Cu2ZnSnO4 (P1)

Cu2ZnSnO4 was built from Cu2ZnSnO4 (C2/m; itself made from CuInO2 by substitution) by rearranging the Zn and Sn atoms into a pattern of space group P1.

Method
We optimised the atoms and lattice with plane-wave HSE06 in VASP. For comparison we relaxed it with r2SCAN (VASP).

Computing times, on virtual CPUs of a shared Intel Xeon server
Method | k-points | One run
HSE06 (VASP) | 2×2×2 | 15 min on 16 CPUs
r2SCAN (VASP) | 4×4×3 | 5.9 min on 16 CPUs
rMS-RPBEl (VASP) | 4×4×3 | 9 min on 12 CPUs
revM11 (VASP) | 2×2×2 | 13 min on 16 CPUs
One run is the wall time to compute the 24-atom cell from scratch, at fixed geometry with those k-points, plus any analysis of its bands, orbitals and charges, which differs between methods. Semilocal runs correct the energies, forces and stresses of HSE06 (VASP) for a coarse k-mesh, and a single run's time leaves them out.

The HSE06 k-mesh is coarse, which can put its gap about 0.1 eV off.

Structure
The crystal is triclinic (P1). Its primitive cell in fractional coordinates:
a, b, c = 6.357, 7.533, 7.568 Å; α, β, γ = 112.5°, 102.07°, 65.07°
O 0.9694 0.8522 0.0315
O 0.2935 0.5124 0.6966
O 0.632 0.1594 0.3465
O 0.3623 0.8346 0.6507
O 0.71 0.4798 0.298
O 0.0396 0.1588 0.9749
O 0.1286 0.165 0.3459
O 0.4441 0.8537 0.0302
O 0.7909 0.5096 0.6855
O 0.2112 0.4811 0.306
O 0.5406 0.1594 0.9824
O 0.8787 0.8333 0.6525
Cu 0.2435 0.999 0.4997
Cu 0.5779 0.6634 0.163
Cu 0.912 0.3383 0.8279
Cu 0.0916 0.6652 0.1695
Cu 0.4165 0.3383 0.8391
Cu 0.7584 0.9967 0.5016
Zn 0.5033 0.5086 0.5072
Zn 0.6698 0.8185 0.8186
Zn 0.9927 0.5068 0.507
Sn 0.83 0.1704 0.1692
Sn 0.17 0.8232 0.8256
Sn 0.3335 0.1723 0.1708

Properties
Property | HSE06 | r2SCAN
Band gap (eV) | 1.74 | 0.66
Formation energy (eV/atom) | −1.193 | −1.266
Volume per atom (Å³) | 12.63 | 12.51

In HSE06 the gap is indirect; the conduction edge is mainly Cu d, Sn s and O s. revM11 typically makes a semiconductor's gap 4.3 eV too wide. The hybrid revM11 in the program VASP disagrees on the band gap, giving 7.76 eV. The force field rigid-ion Morse has no result, as it relaxes the crystal to another structure.

Stability
At 0 K, the machine-learned potential SevenNet-0 finds no imaginary vibration in a supercell of 48 atoms. In HSE06 another ordering, of space group P-1, lies 22 meV/atom lower.